Relaxed structures: BeFeCoSi

Superlattices of BeFeCoSi and BeFeNiSi were built with (001) interfaces. Each has n planes of Co and then n of Ni, and n was varied. Each stands free: its atoms and lattice relaxed, so the two kinds of layer share one in-plane lattice. The two pure crystals are given unstrained, in the same structure.

Be2Fe2CoNiSi2 (P-4m2), 2 + 2 superlattice, relaxed in PBEsol (VASP):
{"group": "P-4m2", "cell": {"a": 3.771, "c": 10.649}, "sites": [["Be", "1a", 0, 0, 0], ["Be", "1d", 0, 0, 0.5], ["Be", "2f", 0.5, 0.5, 0.2552], ["Co", "2g", 0, 0.5, 0.3748], ["Fe", "2g", 0, 0.5, 0.1248], ["Fe", "2g", 0, 0.5, 0.6248], ["Ni", "2g", 0, 0.5, 0.8747], ["Si", "1b", 0.5, 0.5, 0], ["Si", "1c", 0.5, 0.5, 0.5], ["Si", "2e", 0, 0, 0.2549]]}
